Relaxed structures: CdTe

The amount of Ga in CdTe was varied, by putting it in place of one Cd atom in cells of 36, 16 and 8 atoms. In each cell the atoms and the lattice relaxed.

CdTe (P63mc), relaxed in vdW-DF2 (SIESTA):
{"group": "P6_3mc", "cell": {"a": 4.827, "c": 7.965}, "sites": [["Cd", "2b", "1/3", "2/3", 0.0009], ["Te", "2b", "1/3", "2/3", 0.3741]]}

Ga substituting for Cd in CdTe (P63mc), 5.56% Ga, spin-polarized, relaxed in r2SCAN (VASP):
{"group": "R3m", "cell": {"a": 13.896, "c": 22.79}, "sites": [["Cd", "3a", 0, 0, 0.2224], ["Cd", "3a", 0, 0, 0.5558], ["Cd", "9b", 0.2217, 0.1109, 0.0554], ["Cd", "9b", 0.222, 0.111, 0.3891], ["Cd", "9b", 0.2222, 0.4444, 0.3892], ["Cd", "18c", 0.0001, 0.3334, 0.889], ["Ga", "3a", 0, 0, 0.8883], ["Te", "3a", 0, 0, 0.0114], ["Te", "3a", 0, 0, 0.3471], ["Te", "3a", 0, 0, 0.6806], ["Te", "9b", 0.2191, 0.1096, 0.8478], ["Te", "9b", 0.2221, 0.1111, 0.1802], ["Te", "9b", 0.2221, 0.1111, 0.5139], ["Te", "18c", 0, 0.3333, 0.0139]]}

Ga substituting for Cd in CdTe (P63mc), 5.56% Ga, spin-polarized, relaxed in PBEsol (VASP):
{"group": "R3m", "cell": {"a": 13.792, "c": 22.439}, "sites": [["Cd", "3a", 0, 0, 0.2217], ["Cd", "3a", 0, 0, 0.5565], ["Cd", "9b", 0.2214, 0.1107, 0.3889], ["Cd", "9b", 0.2217, 0.1108, 0.7232], ["Cd", "9b", 0.2222, 0.4444, 0.7199], ["Cd", "18c", 0.0002, 0.3318, 0.2223], ["Ga", "3a", 0, 0, 0.887], ["Te", "3a", 0, 0, 0.0095], ["Te", "3a", 0, 0, 0.3469], ["Te", "3a", 0, 0, 0.6818], ["Te", "9b", 0.2186, 0.1093, 0.8498], ["Te", "9b", 0.2215, 0.1108, 0.1791], ["Te", "9b", 0.2215, 0.1108, 0.5144], ["Te", "18c", 0.0005, 0.3345, 0.0144]]}

Ga substituting for Cd in CdTe (P63mc), 5.56% Ga, spin-polarized, relaxed in vdW-DF2 (SIESTA):
{"group": "R3m", "cell": {"a": 14.498, "c": 23.925}, "sites": [["Cd", "3a", 0, 0, 0.2227], ["Cd", "3a", 0, 0, 0.5559], ["Cd", "9b", 0.2221, 0.111, 0.3891], ["Cd", "9b", 0.2221, 0.4441, 0.723], ["Cd", "9b", 0.2221, 0.4442, 0.3886], ["Cd", "18c", 0.0003, 0.3334, 0.2226], ["Ga", "3a", 0, 0, 0.8893], ["Te", "3a", 0, 0, 0.0134], ["Te", "3a", 0, 0, 0.3469], ["Te", "3a", 0, 0, 0.6801], ["Te", "9b", 0.2207, 0.1103, 0.8469], ["Te", "9b", 0.222, 0.111, 0.5135], ["Te", "9b", 0.2222, 0.1111, 0.1805], ["Te", "18c", 0, 0.333, 0.0136]]}

Ga substituting for Cd in CdTe (P63mc), 12.5% Ga, relaxed in r2SCAN (VASP):
16
Lattice="-4.6452 -0.0024 -7.5407 4.6452 -0.0024 -7.5407 4.6452 -8.0397 -0.0026" pbc="T T T"
Te 4.645 -5.368 -12.359
Te 2.316 -1.345 -12.237
Cd 2.35 -6.698 -11.315
Cd 0 -2.68 -11.281
Te 2.327 -6.692 -8.46
Te 6.964 -6.692 -8.46
Te 4.645 -2.69 -8.497
Te 0 -2.689 -8.433
Ga 0 -5.368 -7.642
Cd 4.645 -5.353 -7.507
Cd -2.337 -1.341 -7.536
Cd 2.337 -1.341 -7.536
Te 4.645 -5.363 -4.673
Te 2.33 -1.343 -4.696
Cd 2.295 -6.696 -3.774
Cd 0 -2.701 -3.806

Ga substituting for Cd in CdTe (P63mc), 12.5% Ga, relaxed in PBEsol (VASP):
16
Lattice="-4.6017 -0.0023 -7.4607 4.6017 -0.0023 -7.4607 4.6017 -7.9639 -0.0025" pbc="T T T"
Te 4.602 -5.319 -12.231
Te 2.292 -1.333 -12.105
Cd 2.331 -6.636 -11.195
Cd 0 -2.655 -11.157
Te 2.309 -6.63 -8.369
Te 6.894 -6.63 -8.369
Te 4.602 -2.667 -8.411
Te 0 -2.654 -8.339
Ga 0 -5.314 -7.573
Cd -2.321 -1.328 -7.455
Cd 2.321 -1.328 -7.455
Cd 4.602 -5.3 -7.423
Te 4.602 -5.313 -4.617
Te 2.309 -1.331 -4.644
Cd 0 -2.679 -3.773
Cd 2.271 -6.633 -3.735

Ga substituting for Cd in CdTe (P63mc), 12.5% Ga, relaxed in vdW-DF2 (SIESTA):
16
Lattice="-4.846 -0.0026 -7.9592 4.846 -0.0026 -7.9592 4.846 -8.3848 -0.0027" pbc="T T T"
Te 4.846 -5.583 -12.991
Te 2.427 -1.403 -12.934
Cd 2.451 -6.99 -11.938
Cd 0 -2.791 -11.941
Te 2.441 -6.993 -8.951
Te 7.25 -6.993 -8.951
Te 0 -2.78 -8.954
Te 4.846 -2.808 -8.95
Ga 0 -5.591 -8.033
Cd 4.846 -5.594 -7.917
Cd -2.43 -1.403 -7.947
Cd 2.43 -1.403 -7.947
Te 4.846 -5.599 -4.951
Te 2.419 -1.4 -4.974
Cd 2.395 -6.988 -3.979
Cd 0 -2.804 -3.97

Ga substituting for Cd in CdTe (P63mc), 25% Ga, relaxed in r2SCAN (VASP):
8
Lattice="4.6798 0 0 -2.3399 4.0528 0 0 0 14.6178" pbc="T T T"
Te 0 2.702 2.622
Cd 2.34 1.351 3.528
Te 2.34 1.351 6.379
Cd 0 2.702 7.301
Te 0 2.702 10.153
Cd 2.34 1.351 11.055
Te 2.34 1.351 13.916
Ga 0 2.702 14.48

Ga substituting for Cd in CdTe (P63mc), 25% Ga, relaxed in PBEsol (VASP):
8
Lattice="4.6415 0 0 -2.3207 4.0196 0 0 0 14.4231" pbc="T T T"
Te 0 2.68 2.591
Cd 2.321 1.34 3.474
Te 2.321 1.34 6.297
Cd 0 2.68 7.202
Te 0 2.68 10.027
Cd 2.321 1.34 10.907
Te 2.321 1.34 13.738
Ga 0 2.68 14.274

Ga substituting for Cd in CdTe (P63mc), 25% Ga, relaxed in SCAN (GPAW):
8
Lattice="4.6483 0 0 -2.3241 4.0255 0 0 0 14.513" pbc="T T T"
Te 0 2.684 2.601
Cd 2.324 1.342 3.501
Te 2.324 1.342 6.332
Cd 0 2.684 7.253
Te 0 2.684 10.084
Cd 2.324 1.342 10.98
Te 2.324 1.342 13.818
Ga 0 2.684 14.368

Ga substituting for Cd in CdTe (P63mc), 25% Ga, relaxed in vdW-DF2 (SIESTA):
8
Lattice="4.8755 0 0 -2.4378 4.2223 0 0 0 15.6978" pbc="T T T"
Te 0 2.815 2.896
Cd 2.438 1.407 3.894
Te 2.438 1.407 6.868
Cd 0 2.815 7.847
Te 0 2.815 10.826
Cd 2.438 1.407 11.805
Te 2.438 1.407 14.803
Ga 0 2.815 15.625
